Tetragonal Mg5Ti3 from first principles

This crystal was built from Mg5Sc3 (I4/mmm) by replacing Sc by Ti.

Method
The geometry is from r2SCAN (our DFT code, 500 eV cutoff) under symmetry constraints. Values from PBEsol (our DFT code) follow a separate relaxation.

Computing times, on virtual CPUs of a shared Intel Xeon server
Method | k-points | One run
r2SCAN (our DFT code) | 7×7×7 | 33 s on 1 CPU
PBEsol (our DFT code) | 7×7×7 | 23 s on 1 CPU
MS2 (VASP) | 7×7×7 | not given
HSE06 (our DFT code) | 6×6×6 | 94 s on 4 CPUs
HISS (our DFT code) | 6×6×6 | 1.9 min on 4 CPUs
One run is the wall time to compute the 8-atom cell from scratch, at fixed geometry with those k-points, plus any analysis of its bands, orbitals and charges, which differs between methods.

The cell's proportions changed by 55% as it relaxed. The resistivity is only the part that phonons cause in a perfect, ordered crystal, by the Boltzmann equation with harmonic phonons and no thermal expansion. In tests, half of 74 compounds measured 1.1 to 2 times r2SCAN's value, or 1.2 to 2.1 times PBEsol's, in part from their defects. A quarter measured more, carbides often several times as much, and a few about a third less than was computed. With a mean free path under about 3 nm a real metal's resistivity begins to saturate. That is left out, and may be why PBEsol puts titanium's and vanadium's about 25% high. The mean over directions is the inverse of the mean conductivity, and is near a polycrystal's value.

Properties
Property | Method and value
Formation energy (eV/atom) | r2SCAN gives 0.224, PBEsol gives 0.228
Volume per atom (Å³) | r2SCAN gives 19.69, PBEsol gives 19.31
Resistivity from phonons at 300 K (mean over directions), in μΩ cm | PBEsol gives 62.9
Bulk modulus (GPa) | PBEsol gives 63

It has no band gap in r2SCAN, and the states at the Fermi level are mainly Ti d. It has none in HSE06 or HISS either.

Stability
At 0 K, PBEsol finds no imaginary vibration in a supercell of 216 atoms. In r2SCAN it is unstable against its elements.

Structure
The crystal is tetragonal (I4/mmm). Its primitive cell in fractional coordinates:
a, b, c = 4.143, 4.143, 9.634 Å; α, β, γ = 102.42°, 77.58°, 90°
Mg 0.5 0.5 0
Mg 0.6263 0.8737 0.7474
Mg 0.3737 0.1263 0.2526
Mg 0.1263 0.3737 0.7474
Mg 0.8737 0.6263 0.2526
Ti 0 0 0
Ti 0.2422 0.7578 0.5157
Ti 0.7578 0.2422 0.4843